Relaxed structures: WNi5PtCu5

Hydrostatic pressure was applied to WNi5PtCu5. The atoms and the lattice relaxed at each pressure.

WNi5PtCu5 (Cm), at 2.5 GPa, relaxed in r2SCAN (VASP):
{"group": "Cm", "cell": {"a": 10.991, "b": 3.652, "c": 6.938, "beta": 90.33}, "sites": [["Cu", "2a", 0.0033, 0, 0.5058], ["Cu", "2a", 0.1611, 0.5, 0.5066], ["Cu", "2a", 0.1695, 0.5, 0.9928], ["Cu", "2a", 0.329, 0, 0.9901], ["Cu", "2a", 0.3346, 0, 0.5119], ["Ni", "2a", 0.0001, 0.5, 0.7553], ["Ni", "2a", 0.0043, 0.5, 0.2426], ["Ni", "2a", 0.1623, 0, 0.249], ["Ni", "2a", 0.1656, 0, 0.7483], ["Ni", "2a", 0.335, 0.5, 0.7488], ["Pt", "2a", 0.3328, 0.5, 0.2555], ["W", "2a", 0.0023, 0, 0.9934]]}

WNi5PtCu5 (Cm), at 2.5 GPa, relaxed in PBEsol (VASP):
{"group": "Cm", "cell": {"a": 10.929, "b": 3.634, "c": 6.932, "beta": 90.32}, "sites": [["Cu", "2a", 0.0031, 0, 0.5058], ["Cu", "2a", 0.1613, 0.5, 0.5065], ["Cu", "2a", 0.1691, 0.5, 0.993], ["Cu", "2a", 0.3296, 0, 0.9908], ["Cu", "2a", 0.3346, 0, 0.5109], ["Ni", "2a", 0, 0.5, 0.755], ["Ni", "2a", 0.0042, 0.5, 0.2429], ["Ni", "2a", 0.1625, 0, 0.2492], ["Ni", "2a", 0.1658, 0, 0.7483], ["Ni", "2a", 0.3348, 0.5, 0.7487], ["Pt", "2a", 0.3328, 0.5, 0.2552], ["W", "2a", 0.0022, 0, 0.9937]]}

WNi5PtCu5 (Cm), at 5 GPa, relaxed in r2SCAN (VASP):
{"group": "Cm", "cell": {"a": 10.95, "b": 3.638, "c": 6.914, "beta": 90.33}, "sites": [["Cu", "2a", 0.0033, 0, 0.5059], ["Cu", "2a", 0.1611, 0.5, 0.5067], ["Cu", "2a", 0.1695, 0.5, 0.9927], ["Cu", "2a", 0.329, 0, 0.99], ["Cu", "2a", 0.3346, 0, 0.5119], ["Ni", "2a", 0.0001, 0.5, 0.7548], ["Ni", "2a", 0.0043, 0.5, 0.2432], ["Ni", "2a", 0.1624, 0, 0.2494], ["Ni", "2a", 0.1658, 0, 0.748], ["Ni", "2a", 0.3348, 0.5, 0.7485], ["Pt", "2a", 0.3327, 0.5, 0.2557], ["W", "2a", 0.0023, 0, 0.9933]]}

WNi5PtCu5 (Cm), at 5 GPa, relaxed in PBEsol (VASP):
{"group": "Cm", "cell": {"a": 10.889, "b": 3.62, "c": 6.909, "beta": 90.32}, "sites": [["Cu", "2a", 0.0031, 0, 0.5059], ["Cu", "2a", 0.1613, 0.5, 0.5066], ["Cu", "2a", 0.1691, 0.5, 0.9929], ["Cu", "2a", 0.3295, 0, 0.9907], ["Cu", "2a", 0.3347, 0, 0.511], ["Ni", "2a", 0, 0.5, 0.7544], ["Ni", "2a", 0.0042, 0.5, 0.2435], ["Ni", "2a", 0.1626, 0, 0.2496], ["Ni", "2a", 0.166, 0, 0.748], ["Ni", "2a", 0.3347, 0.5, 0.7484], ["Pt", "2a", 0.3327, 0.5, 0.2554], ["W", "2a", 0.0022, 0, 0.9936]]}

WNi5PtCu5 (Cm), at 10 GPa, relaxed in r2SCAN (VASP):
{"group": "Cm", "cell": {"a": 10.875, "b": 3.612, "c": 6.87, "beta": 90.33}, "sites": [["Cu", "2a", 0.0033, 0, 0.5061], ["Cu", "2a", 0.161, 0.5, 0.5069], ["Cu", "2a", 0.1695, 0.5, 0.9924], ["Cu", "2a", 0.3289, 0, 0.9899], ["Cu", "2a", 0.3347, 0, 0.5119], ["Ni", "2a", 0, 0.5, 0.7537], ["Ni", "2a", 0.0045, 0.5, 0.2444], ["Ni", "2a", 0.1624, 0, 0.2501], ["Ni", "2a", 0.1662, 0, 0.7474], ["Ni", "2a", 0.3344, 0.5, 0.748], ["Pt", "2a", 0.3325, 0.5, 0.256], ["W", "2a", 0.0024, 0, 0.9931]]}

WNi5PtCu5 (Cm), at 10 GPa, relaxed in PBEsol (VASP):
{"group": "Cm", "cell": {"a": 10.818, "b": 3.596, "c": 6.864, "beta": 90.32}, "sites": [["Cu", "2a", 0.0031, 0, 0.506], ["Cu", "2a", 0.1612, 0.5, 0.5067], ["Cu", "2a", 0.1692, 0.5, 0.9927], ["Cu", "2a", 0.3293, 0, 0.9905], ["Cu", "2a", 0.3347, 0, 0.5111], ["Ni", "2a", 0.0043, 0.5, 0.2446], ["Ni", "2a", 0.1626, 0, 0.2503], ["Ni", "2a", 0.1663, 0, 0.7474], ["Ni", "2a", 0.3343, 0.5, 0.7479], ["Ni", "2a", 0.5, 0, 0.7535], ["Pt", "2a", 0.3325, 0.5, 0.2558], ["W", "2a", 0.0023, 0, 0.9934]]}
